Relaxed structures: Rb2CaCl2I2

In Rb2CaCl2I2, every Cl atom was replaced by F or Br. Each began in the structure of Rb2CaCl2I2, and the atoms and the lattice relaxed within its symmetry.

Rb2CaCl2I2 (I4/mmm), relaxed in r2SCAN (VASP):
{"group": "I4/mmm", "cell": {"a": 5.385, "c": 18.586}, "sites": [["Ca", "2a", 0, 0, 0], ["Cl", "4c", 0, 0.5, 0], ["I", "4e", 0, 0, 0.1681], ["Rb", "4e", 0, 0, 0.3678]]}

Rb2CaCl2I2 (I4/mmm), relaxed in PBEsol (GPAW):
{"group": "I4/mmm", "cell": {"a": 5.325, "c": 18.329}, "sites": [["Ca", "2a", 0, 0, 0], ["Cl", "4c", 0, 0.5, 0], ["I", "4e", 0, 0, 0.1684], ["Rb", "4e", 0, 0, 0.3675]]}

Rb2CaCl2I2 (I4/mmm), relaxed in rSCAN (GPAW):
{"group": "I4/mmm", "cell": {"a": 5.373, "c": 18.557}, "sites": [["Ca", "2a", 0, 0, 0], ["Cl", "4c", 0, 0.5, 0], ["I", "4e", 0, 0, 0.1681], ["Rb", "4e", 0, 0, 0.3681]]}

Rb2CaBr2I2 (I4/mmm), unstable to distortion according to a learned potential, relaxed in r2SCAN (VASP):
{"group": "I4/mmm", "cell": {"a": 5.645, "c": 18.624}, "sites": [["Br", "4c", 0, 0.5, 0], ["Ca", "2a", 0, 0, 0], ["I", "4e", 0, 0, 0.1677], ["Rb", "4e", 0, 0, 0.3647]]}

Rb2CaBr2I2 (I4/mmm), unstable to distortion according to a learned potential, relaxed in PBEsol (GPAW):
{"group": "I4/mmm", "cell": {"a": 5.585, "c": 18.347}, "sites": [["Br", "4c", 0, 0.5, 0], ["Ca", "2a", 0, 0, 0], ["I", "4e", 0, 0, 0.1679], ["Rb", "4e", 0, 0, 0.3647]]}

Rb2CaBr2I2 (I4/mmm), unstable to distortion according to a learned potential, relaxed in rSCAN (GPAW):
{"group": "I4/mmm", "cell": {"a": 5.641, "c": 18.621}, "sites": [["Br", "4c", 0, 0.5, 0], ["Ca", "2a", 0, 0, 0], ["I", "4e", 0, 0, 0.1675], ["Rb", "4e", 0, 0, 0.3648]]}

Rb2CaBr2I2 (I4/mmm), held on the lattice of Rb2CaCl2I2, relaxed in r2SCAN (VASP):
{"group": "I4/mmm", "cell": {"a": 5.385, "c": 18.586}, "sites": [["Br", "4c", 0, 0.5, 0], ["Ca", "2a", 0, 0, 0], ["I", "4e", 0, 0, 0.1689], ["Rb", "4e", 0, 0, 0.363]]}

Rb2CaBr2I2 (I4/mmm), held on the lattice of Rb2CaCl2I2, relaxed in PBEsol (GPAW):
{"group": "I4/mmm", "cell": {"a": 5.324, "c": 18.33}, "sites": [["Br", "4c", 0, 0.5, 0], ["Ca", "2a", 0, 0, 0], ["I", "4e", 0, 0, 0.169], ["Rb", "4e", 0, 0, 0.3629]]}
